Crystal record: HfSn3Se8 (I-42m)

HfSn3Se8 was modelled from HfZr3O8 (I-42m; itself made from ZrO2 by substitution) by replacing O by Se, then replacing Zr by Sn.

PBEsol: plane-wave DFT (VASP), gave the structure
MACE-MPA-0: machine-learned potential, relaxed for itself

Computing times, on virtual CPUs of a shared server
Method | k-points | One run
PBEsol (VASP) | 7×7×7 | 2.9 min on 6 CPUs
MACE-MPA-0 | n/a | under 1 s on 1 CPU
One run is the wall time to compute the 12-atom cell from scratch, at fixed geometry with those k-points, plus any analysis of its bands, orbitals and charges, which differs between methods.

The density of states is a broadened average over interpolated bands, and can be 20% or more from the value at the Fermi level itself.

Formation energy (eV/atom): PBEsol gives −0.426, MACE-MPA-0 gives −0.415
Volume per atom (Å³): PBEsol gives 24.94, MACE-MPA-0 gives 26.16
Density of states within 0.4 eV of E_F (states/eV per atom): PBEsol gives 0.28

It has no band gap in PBEsol, and the states at the Fermi level are mainly Se p.

At 0 K, MACE-MPA-0 finds almost no stiffness against one strain.

Tetragonal, I-42m (No. 121), with a = 6.394 Å, c = 14.638 Å
Se 8i (0.205, 0.205, 0.3441), 8i (0.246, 0.246, 0.0908)
Sn 2a (0, 0, 0), 4d (0, 1/2, 1/4)
Hf 2b (0, 0, 1/2)